Relaxed structures: YbZn11

In YbZn11, one Zn atom in 22 (site 1 of 3) was replaced by Ga or In. All runs used one cell of 24 atoms, in which the atoms and the lattice relaxed.

YbZn11 (I41/amd), relaxed in HSE06:
{"group": "I4_1/amd", "origin": 2, "cell": {"a": 10.67, "c": 6.839}, "sites": [["Yb", "4b", 0, 0.25, 0.375], ["Zn", "4a", 0, 0.25, 0.875], ["Zn", "8c", 0, 0, 0], ["Zn", "32i", 0.1217, 0.044, 0.6786]]}

YbZn11 (I41/amd), relaxed in HISS:
{"group": "I4_1/amd", "origin": 2, "cell": {"a": 10.62, "c": 6.797}, "sites": [["Yb", "4b", 0, 0.25, 0.375], ["Zn", "4a", 0, 0.25, 0.875], ["Zn", "8c", 0, 0, 0], ["Zn", "32i", 0.1219, 0.0437, 0.6794]]}

Ga substituting for Zn (site 1 of 3) in YbZn11 (I41/amd), 1 in 22, relaxed in r2SCAN:
{"group": "I-4m2", "cell": {"a": 10.475, "c": 6.726}, "sites": [["Ga", "2b", 0, 0, 0.5], ["Yb", "2a", 0, 0, 0], ["Yb", "2c", 0, 0.5, 0.25], ["Zn", "2d", 0, 0.5, 0.75], ["Zn", "8i", 0, 0.2539, 0.6246], ["Zn", "16j", 0.1213, 0.2937, 0.9477], ["Zn", "16j", 0.1223, 0.2061, 0.3031]]}

Ga substituting for Zn (site 1 of 3) in YbZn11 (I41/amd), 1 in 22, relaxed in PBEsol:
{"group": "I-4m2", "cell": {"a": 10.419, "c": 6.697}, "sites": [["Ga", "2b", 0, 0, 0.5], ["Yb", "2a", 0, 0, 0], ["Yb", "2c", 0, 0.5, 0.25], ["Zn", "2d", 0, 0.5, 0.75], ["Zn", "8i", 0, 0.2538, 0.6248], ["Zn", "16j", 0.121, 0.294, 0.9486], ["Zn", "16j", 0.122, 0.2059, 0.3021]]}

Ga substituting for Zn (site 1 of 3) in YbZn11 (I41/amd), 1 in 22, relaxed in HSE06:
{"group": "I-4m2", "cell": {"a": 10.685, "c": 6.851}, "sites": [["Ga", "2b", 0, 0, 0.5], ["Yb", "2a", 0, 0, 0], ["Yb", "2c", 0, 0.5, 0.25], ["Zn", "2d", 0, 0.5, 0.75], ["Zn", "8i", 0, 0.2539, 0.6243], ["Zn", "16j", 0.1215, 0.2931, 0.9468], ["Zn", "16j", 0.1225, 0.2061, 0.3043]]}

In substituting for Zn (site 1 of 3) in YbZn11 (I41/amd), 1 in 22, relaxed in r2SCAN:
{"group": "I-4m2", "cell": {"a": 10.546, "c": 6.762}, "sites": [["In", "2b", 0, 0, 0.5], ["Yb", "2a", 0, 0, 0], ["Yb", "2c", 0, 0.5, 0.25], ["Zn", "2d", 0, 0.5, 0.75], ["Zn", "8i", 0, 0.2602, 0.6229], ["Zn", "16j", 0.1208, 0.2923, 0.9472], ["Zn", "16j", 0.1233, 0.2086, 0.302]]}

In substituting for Zn (site 1 of 3) in YbZn11 (I41/amd), 1 in 22, relaxed in PBEsol:
{"group": "I-4m2", "cell": {"a": 10.485, "c": 6.733}, "sites": [["In", "2b", 0, 0, 0.5], ["Yb", "2a", 0, 0, 0], ["Yb", "2c", 0, 0.5, 0.25], ["Zn", "2d", 0, 0.5, 0.75], ["Zn", "8i", 0, 0.2602, 0.6228], ["Zn", "16j", 0.1205, 0.2924, 0.948], ["Zn", "16j", 0.123, 0.2083, 0.3011]]}

In substituting for Zn (site 1 of 3) in YbZn11 (I41/amd), 1 in 22, relaxed in HSE06:
{"group": "I-4m2", "cell": {"a": 10.758, "c": 6.877}, "sites": [["In", "2b", 0, 0, 0.5], ["Yb", "2a", 0, 0, 0], ["Yb", "2c", 0, 0.5, 0.25], ["Zn", "2d", 0, 0.5, 0.75], ["Zn", "8i", 0, 0.2593, 0.6234], ["Zn", "16j", 0.1211, 0.2923, 0.9464], ["Zn", "16j", 0.1235, 0.2084, 0.3032]]}

In substituting for Zn (site 1 of 3) in YbZn11 (I41/amd), 1 in 22, relaxed in HISS:
{"group": "I-4m2", "cell": {"a": 10.7, "c": 6.843}, "sites": [["In", "2b", 0, 0, 0.5], ["Yb", "2a", 0, 0, 0], ["Yb", "2c", 0, 0.5, 0.25], ["Zn", "2d", 0, 0.5, 0.75], ["Zn", "8i", 0, 0.259, 0.6236], ["Zn", "16j", 0.1214, 0.2921, 0.9457], ["Zn", "16j", 0.1237, 0.2086, 0.304]]}
